Relaxed structures: Ru2Si

In Ru2Si, one Si atom in 8 was replaced by Mn or Ag. All runs used one cell of 24 atoms, in which the atoms and the lattice relaxed.

Mn substituting for Si in Ru2Si (Pnma), 1 in 8, relaxed in r2SCAN (VASP):
24
Lattice="-5.2391 3.9952 -0.0502 5.2391 3.9952 0.0502 -0.0718 3.9952 -7.4496" pbc="T T T"
Ru -1.859 8.989 -6.955
Ru 3.444 8.989 -6.922
Si 0.949 4.994 -6.686
Si 0.986 8.989 -6.722
Ru -0.205 7.101 -5.808
Ru -0.205 10.877 -5.808
Ru -2.767 6.979 -5.336
Ru 2.472 7.004 -5.286
Mn -1.506 8.989 -4.589
Si -1.588 4.994 -4.488
Ru 0.863 4.994 -4.229
Ru 0.859 8.989 -4.171
Ru -0.915 2.998 -3.281
Ru -0.915 6.99 -3.281
Si 1.581 3.033 -2.963
Si 1.581 6.955 -2.963
Ru -2.549 4.994 -2.192
Ru 2.72 4.994 -2.114
Ru 0.09 0.999 -1.564
Ru 0.063 4.994 -1.563
Si -1.069 3.003 -0.751
Si -1.069 6.985 -0.751
Ru -3.53 3.004 -0.512
Ru 1.709 2.989 -0.462

Mn substituting for Si in Ru2Si (Pnma), 1 in 8, relaxed in PBEsol (VASP):
24
Lattice="-5.2043 3.9796 -0.0488 5.2043 3.9796 0.0488 -0.0696 3.9796 -7.4327" pbc="T T T"
Ru -1.839 8.954 -6.947
Ru 3.429 8.954 -6.909
Si 0.933 4.975 -6.666
Si 0.977 8.954 -6.704
Ru -0.208 7.079 -5.785
Ru -0.208 10.83 -5.785
Ru -2.754 6.954 -5.331
Ru 2.45 6.974 -5.282
Mn -1.507 8.954 -4.583
Si -1.59 4.975 -4.481
Ru 0.863 4.975 -4.218
Ru 0.856 8.954 -4.158
Ru -0.912 2.986 -3.273
Ru -0.912 6.963 -3.273
Si 1.576 3.02 -2.952
Si 1.576 6.929 -2.952
Ru -2.524 4.975 -2.178
Ru 2.71 4.975 -2.108
Ru 0.097 0.995 -1.566
Ru 0.072 4.975 -1.57
Si -1.052 2.991 -0.753
Si -1.052 6.958 -0.753
Ru -3.509 2.994 -0.506
Ru 1.695 2.976 -0.457

Ag substituting for Si in Ru2Si (Pnma), 1 in 8, relaxed in r2SCAN (VASP):
24
Lattice="-5.2523 4.0385 -0.0049 5.2523 4.0385 0.0049 -0.0068 4.0385 -7.5011" pbc="T T T"
Ru -1.73 9.087 -7.109
Ru 3.477 9.087 -7.066
Si 1.09 5.048 -6.689
Si 0.987 9.087 -6.733
Ru -0.134 7.062 -5.916
Ru -0.134 11.112 -5.916
Ru -2.769 6.896 -5.399
Ru 2.484 7.239 -5.394
Si -1.543 5.048 -4.498
Ag -1.673 9.087 -4.534
Ru 0.884 5.048 -4.241
Ru 0.918 9.087 -4.15
Ru -0.857 3.091 -3.235
Ru -0.857 7.006 -3.235
Si 1.635 3.067 -3.021
Si 1.635 7.029 -3.021
Ru -2.537 5.048 -2.158
Ru 2.726 5.048 -2.072
Ru 0.112 1.01 -1.559
Ru 0.104 5.048 -1.589
Si -1.042 3.034 -0.754
Si -1.042 7.062 -0.754
Ru -3.535 3.046 -0.489
Ru 1.718 3.012 -0.484

Ag substituting for Si in Ru2Si (Pnma), 1 in 8, relaxed in PBEsol (VASP):
24
Lattice="-5.2188 4.0241 -0.0107 5.2188 4.0241 0.0107 -0.015 4.0241 -7.4742" pbc="T T T"
Ru -1.736 9.054 -7.079
Ru 3.454 9.054 -7.031
Si 1.05 5.03 -6.672
Si 0.972 9.054 -6.707
Ru -0.145 7.045 -5.883
Ru -0.145 11.064 -5.883
Ru -2.759 6.889 -5.39
Ru 2.46 7.195 -5.379
Si -1.557 5.03 -4.488
Ag -1.662 9.054 -4.516
Ru 0.874 5.03 -4.223
Ru 0.916 9.054 -4.139
Ru -0.857 3.08 -3.228
Ru -0.857 6.981 -3.228
Si 1.627 3.053 -3.005
Si 1.627 7.007 -3.005
Ru -2.516 5.03 -2.146
Ru 2.712 5.03 -2.063
Ru 0.115 1.006 -1.564
Ru 0.106 5.03 -1.586
Si -1.027 3.022 -0.752
Si -1.027 7.039 -0.752
Ru -3.513 3.033 -0.491
Ru 1.706 3.003 -0.48
